Relaxed structures: WMoS2Se2

One point defect at a time was put into WMoS2Se2: S vacancy; Se vacancy; W vacancy. The perfect cell has 24 atoms. Its lattice was held, and the atoms relaxed.

A neutral S vacancy in WMoS2Se2 (P-6m2), 24-atom cell, relaxed in PBE+D3(BJ) (VASP):
{"group": "P3m1", "cell": {"a": 6.422, "c": 12.453}, "sites": [["Mo", "1a", 0, 0, 0.9996], ["Mo", "3d", 0.0002, 0.5001, 0.9992], ["S", "1a", 0, 0, 0.3754], ["S", "3d", 0.006, 0.503, 0.3768], ["S", "3d", 0.501, 0.002, 0.6249], ["Se", "1c", "2/3", "1/3", 0.1357], ["Se", "1c", "2/3", "1/3", 0.8628], ["Se", "3d", 0.1663, 0.3325, 0.8627], ["Se", "3d", 0.1668, 0.3336, 0.1359], ["W", "1c", "2/3", "1/3", 0.5005], ["W", "3d", 0.1628, 0.3255, 0.5008]]}

A neutral Se vacancy in WMoS2Se2 (P-6m2), 24-atom cell, relaxed in PBE+D3(BJ) (VASP):
{"group": "P3m1", "cell": {"a": 6.422, "c": 12.453}, "sites": [["Mo", "1b", "1/3", "2/3", 0.0014], ["Mo", "3d", 0.3219, 0.1609, 0.0003], ["S", "1b", "1/3", "2/3", 0.3742], ["S", "1b", "1/3", "2/3", 0.6241], ["S", "3d", 0.3326, 0.1663, 0.3743], ["S", "3d", 0.3336, 0.1668, 0.6241], ["Se", "1a", 0, 0, 0.8615], ["Se", "3d", 0.0005, 0.5003, 0.1368], ["Se", "3d", 0.5028, 0.0057, 0.8663], ["W", "1a", 0, 0, 0.4995], ["W", "3d", 0.5, 0, 0.4991]]}

A neutral W vacancy in WMoS2Se2 (P-6m2), 24-atom cell, spin-polarized, relaxed in PBE+D3(BJ) (VASP):
{"group": "P-6m2", "cell": {"a": 6.422, "c": 12.453}, "sites": [["Mo", "1c", "1/3", "2/3", 0], ["Mo", "3j", 0.3333, 0.1666, 0], ["S", "2h", "1/3", "2/3", 0.379], ["S", "6n", 0.3394, 0.1697, 0.3754], ["Se", "2g", 0, 0, 0.1367], ["Se", "6n", 0.0001, 0.5, 0.1368], ["W", "3k", 0.5073, 0.0145, 0.5]]}
